Relaxed structures: TiGa

Biaxial strain was applied to TiGa in the (001) plane. Positive strain is tensile. The atoms and the rest of the lattice relaxed, so that the only stress is the imposed one.

TiGa (P4/mmm), +0.8% biaxial strain in the (001) plane, relaxed in PBEsol (VASP):
{"group": "P4/mmm", "cell": {"a": 2.798, "c": 3.887}, "sites": [["Ga", "1a", 0, 0, 0], ["Ti", "1d", 0.5, 0.5, 0.5]]}

TiGa (P4/mmm), +1.6% biaxial strain in the (001) plane, relaxed in PBEsol (VASP):
{"group": "P4/mmm", "cell": {"a": 2.82, "c": 3.857}, "sites": [["Ga", "1a", 0, 0, 0], ["Ti", "1d", 0.5, 0.5, 0.5]]}

TiGa (P4/mmm), +2.4% biaxial strain in the (001) plane, relaxed in PBEsol (VASP):
{"group": "P4/mmm", "cell": {"a": 2.843, "c": 3.823}, "sites": [["Ga", "1a", 0, 0, 0], ["Ti", "1d", 0.5, 0.5, 0.5]]}

TiGa (P4/mmm), +2.4% biaxial strain in the (001) plane, other dimensions held, relaxed in PBEsol (VASP):
{"group": "P4/mmm", "cell": {"a": 2.843, "c": 3.914}, "sites": [["Ga", "1a", 0, 0, 0], ["Ti", "1d", 0.5, 0.5, 0.5]]}
